SrCH2O3Cl (C2/m)

This crystal was derived from CaCH2O3Cl (C2/m) by replacing Ca by Sr.

Structure relaxed by PBEsol in the program VASP. Also run on that structure: the hybrid HSE06@PBE (GPAW). Relaxed separately: the machine-learned potential MACE-MPA-0.

Computing times, on virtual CPUs of a shared server
Method | k-points | One run
PBEsol (VASP) | 5×5×5 | not given
HSE06@PBE (GPAW) | 3×3×3 | 5.6 min on 4 CPUs
MACE-MPA-0 | n/a | under 1 s on 1 CPU
One run is the wall time to compute the 16-atom cell from scratch, at fixed geometry with those k-points, plus any analysis of its bands, orbitals and charges, which differs between methods.

The formation energy's elemental references include diamond-cubic C.

{"space_group": "C2/m (No. 12)", "abc_angstrom": [10.164, 7.484, 7.229], "angles": [90, 131.01, 90], "sites": [["H", "8j", 0.0902, 0.286, 0.0319], ["C", "4h", 0, 0.3961, 0.5], ["O", "8j", 0.109, 0.3197, 0.496], ["O", "4g", 0, 0.203, 0], ["Cl", "4i", 0.7538, 0, 0.1128], ["Sr", "4i", 0.1317, 0, 0.382]]}

Sr has 6 O at 2.55 to 2.62 Å.

Band gap (eV): PBEsol gives 3.60, HSE06@PBE gives 5.34
Formation energy (eV/atom): PBEsol gives −1.764, MACE-MPA-0 gives −1.860
Volume per atom (Å³): PBEsol gives 12.97, MACE-MPA-0 gives 14.25
Bulk modulus (GPa): MACE-MPA-0 gives 31

In PBEsol the gap is indirect; the valence edge is mainly O p and Cl p; the conduction edge is mainly O p and C p.

At 0 K, MACE-MPA-0 finds no imaginary vibration in a supercell of 64 atoms.